Relaxed structures: TlInSe2

In TlInSe2, a fraction x of the In atoms was replaced by Ga. Every composition used one cell of 8 atoms with 2 of these sites, and the atoms and the lattice relaxed.

TlInSe2 (I4/mcm), relaxed in PBE (VASP):
{"group": "I4/mcm", "cell": {"a": 8.275, "c": 6.97}, "sites": [["In", "4b", 0, 0.5, 0.25], ["Se", "8h", 0.1707, 0.3293, 0], ["Tl", "4a", 0, 0, 0.25]]}

Tl2InGaSe4 (I-42m), relaxed in PBE (VASP):
{"group": "I-42m", "cell": {"a": 8.248, "c": 6.764}, "sites": [["Ga", "2a", 0, 0, 0], ["In", "2b", 0, 0, 0.5], ["Se", "8i", 0.1645, 0.1645, 0.7691], ["Tl", "4c", 0, 0.5, 0]]}

TlGaSe2 (I4/mcm), relaxed in PBE (VASP):
{"group": "I4/mcm", "cell": {"a": 8.224, "c": 6.531}, "sites": [["Ga", "4b", 0, 0.5, 0.25], ["Se", "8h", 0.1593, 0.3407, 0.5], ["Tl", "4a", 0, 0, 0.25]]}
